Relaxed structures: BaIn2O4

In BaIn2O4, one In atom in 8 (site 1 of 2) was replaced by Si or Ga. All runs used one cell of 28 atoms, in which the atoms and the lattice relaxed.

BaIn2O4 (P21/m), relaxed in r2SCAN+D4:
{"group": "P2_1/m", "cell": {"a": 6.366, "b": 4.339, "c": 8.072, "beta": 101.2}, "sites": [["Ba", "2e", 0.2314, 0.75, 0.427], ["In", "2e", 0.156, 0.25, 0.1118], ["In", "2e", 0.3456, 0.75, 0.868], ["O", "2e", 0.0393, 0.75, 0.6941], ["O", "2e", 0.1455, 0.75, 0.0704], ["O", "2e", 0.3623, 0.25, 0.9301], ["O", "2e", 0.4408, 0.25, 0.3109]]}

Si substituting for In (site 1 of 2) in BaIn2O4 (P21/m), 1 in 8, relaxed in r2SCAN:
28
Lattice="-6.31 4.342 -0.0274 6.31 4.342 0.0274 1.4809 4.342 -7.886" pbc="T T T"
O -1.117 7.598 -7.426
O 2.319 7.598 -7.402
O 5.357 7.598 -7.401
O 2.464 11.94 -7.359
In 2.316 5.447 -7.028
In 2.316 9.75 -7.028
In -0.923 5.425 -6.881
In -0.923 9.771 -6.881
O 0.757 5.456 -5.488
O 0.757 9.741 -5.488
O 3.778 5.486 -5.399
O 3.778 9.711 -5.399
Ba -3.971 7.598 -4.602
Ba 2.287 7.598 -4.425
Ba -0.855 5.397 -3.38
Ba 5.455 5.458 -3.352
O -2.165 7.598 -2.557
O 0.607 3.256 -2.498
O 1.073 7.598 -2.074
O 3.685 7.598 -2.126
In 2.392 3.256 -1.153
In -0.873 3.256 -0.87
In -0.729 7.598 -0.877
Si 2.399 7.598 -0.888
O -0.81 1.087 -0.573
O -3.916 5.12 -0.637
O -0.81 5.425 -0.573
O 2.394 5.735 -0.61

Si substituting for In (site 1 of 2) in BaIn2O4 (P21/m), 1 in 8, relaxed in PBEsol:
28
Lattice="-6.2901 4.3441 -0.0296 6.2901 4.3441 0.0296 1.4732 4.3441 -7.824" pbc="T T T"
O -1.121 7.602 -7.365
O 2.31 7.602 -7.338
O 5.334 7.602 -7.334
O 2.47 11.946 -7.308
In 2.306 5.451 -6.965
In 2.306 9.753 -6.965
In -0.924 5.428 -6.816
In -0.924 9.777 -6.816
O 0.756 5.457 -5.417
O 0.756 9.747 -5.417
O 3.759 5.486 -5.322
O 3.759 9.718 -5.322
Ba -3.958 7.602 -4.569
Ba 2.284 7.602 -4.395
Ba -0.853 5.403 -3.349
Ba 5.437 5.457 -3.319
O -2.166 7.602 -2.566
O 0.609 3.258 -2.504
O 1.063 7.602 -2.087
O 3.674 7.602 -2.136
In 2.383 3.258 -1.15
In -0.871 3.258 -0.873
In -0.731 7.602 -0.878
Si 2.386 7.602 -0.885
O -0.809 1.087 -0.575
O -3.901 5.136 -0.645
O -0.809 5.429 -0.575
O 2.389 5.724 -0.615

Si substituting for In (site 1 of 2) in BaIn2O4 (P21/m), 1 in 8, relaxed in r2SCAN+D4:
28
Lattice="-6.2965 4.3269 -0.0282 6.2965 4.3269 0.0282 1.4767 4.3269 -7.8706" pbc="T T T"
O -1.117 7.572 -7.41
O 2.314 7.572 -7.384
O 5.345 7.572 -7.381
O 2.46 11.899 -7.347
In 2.31 5.428 -7.013
In 2.31 9.717 -7.013
In -0.922 5.406 -6.865
In -0.922 9.738 -6.865
O 0.755 5.436 -5.475
O 0.755 9.708 -5.475
O 3.769 5.466 -5.385
O 3.769 9.678 -5.385
Ba -3.962 7.572 -4.59
Ba 2.279 7.572 -4.415
Ba -0.855 5.375 -3.374
Ba 5.442 5.442 -3.346
O -2.163 7.572 -2.555
O 0.607 3.245 -2.494
O 1.069 7.572 -2.074
O 3.678 7.572 -2.126
In 2.387 3.245 -1.151
In -0.87 3.245 -0.869
In -0.729 7.572 -0.879
Si 2.393 7.572 -0.89
O -0.808 1.083 -0.572
O -3.907 5.108 -0.642
O -0.808 5.407 -0.572
O 2.39 5.709 -0.614

Ga substituting for In (site 1 of 2) in BaIn2O4 (P21/m), 1 in 8, relaxed in r2SCAN:
28
Lattice="-6.3143 4.3344 0.0068 6.3143 4.3344 -0.0068 1.5244 4.3344 -7.8914" pbc="T T T"
O -0.983 7.585 -7.389
O 2.336 7.585 -7.364
O 5.438 7.585 -7.371
O 2.422 11.919 -7.36
In 2.353 5.42 -7.028
In 2.353 9.75 -7.028
In -0.876 5.426 -6.871
In -0.876 9.745 -6.871
O 0.799 5.426 -5.49
O 0.799 9.745 -5.49
O 3.833 5.437 -5.428
O 3.833 9.733 -5.428
Ba -3.965 7.585 -4.542
Ba 2.333 7.585 -4.476
Ba -0.81 5.409 -3.353
Ba 5.504 5.427 -3.36
O -2.265 7.585 -2.469
O 0.688 3.251 -2.434
O 0.87 7.585 -2.278
O 3.868 7.585 -2.333
In 2.387 3.251 -1.072
Ga 2.389 7.585 -0.994
In -0.86 3.251 -0.874
In -0.762 7.585 -0.872
O -0.812 1.086 -0.562
O -3.919 5.355 -0.591
O -0.812 5.416 -0.562
O 2.395 5.481 -0.598

Ga substituting for In (site 1 of 2) in BaIn2O4 (P21/m), 1 in 8, relaxed in PBEsol:
28
Lattice="-6.2964 4.3365 0.0044 6.2964 4.3365 -0.0044 1.5172 4.3365 -7.8292" pbc="T T T"
O -0.985 7.589 -7.327
O 2.328 7.589 -7.299
O 5.417 7.589 -7.306
O 2.416 11.925 -7.298
In 2.343 5.423 -6.964
In 2.343 9.754 -6.964
In -0.877 5.428 -6.806
In -0.877 9.75 -6.806
O 0.796 5.428 -5.419
O 3.815 5.439 -5.354
O 0.796 9.75 -5.419
O -2.481 5.402 -5.349
Ba -3.955 7.589 -4.509
Ba 2.327 7.589 -4.444
Ba -0.81 5.413 -3.326
Ba 5.486 5.428 -3.33
O -2.256 7.589 -2.48
O 0.684 3.252 -2.443
O 0.862 7.589 -2.288
O 3.862 7.589 -2.344
In 2.38 3.252 -1.074
Ga 2.382 7.589 -0.995
In -0.857 3.252 -0.875
In -0.761 7.589 -0.873
O -0.812 1.086 -0.564
O -3.906 5.358 -0.593
O -0.812 5.419 -0.564
O 2.391 5.483 -0.597

Ga substituting for In (site 1 of 2) in BaIn2O4 (P21/m), 1 in 8, relaxed in r2SCAN+D4:
28
Lattice="-6.301 4.3198 0.0075 6.301 4.3198 -0.0075 1.5221 4.3198 -7.8741" pbc="T T T"
O -0.98 7.56 -7.368
O 5.426 7.56 -7.351
O 2.333 7.56 -7.347
O 2.418 11.88 -7.343
In 2.35 5.402 -7.011
In 2.35 9.717 -7.011
In -0.873 5.408 -6.853
In -0.873 9.712 -6.853
O 0.799 5.407 -5.474
O 0.799 9.712 -5.474
O -2.475 5.381 -5.405
O 3.826 5.419 -5.413
Ba -3.958 7.56 -4.528
Ba 2.328 7.56 -4.464
Ba 5.494 5.407 -3.356
Ba -0.807 5.392 -3.348
O -2.261 7.56 -2.466
O 0.686 3.24 -2.433
O 0.866 7.56 -2.277
O 3.86 7.56 -2.331
In 2.382 3.24 -1.073
Ga 2.384 7.56 -0.995
In -0.858 3.24 -0.874
In -0.762 7.56 -0.871
O -0.811 1.082 -0.561
O -3.911 5.335 -0.595
O -0.811 5.398 -0.561
O 2.39 5.464 -0.602
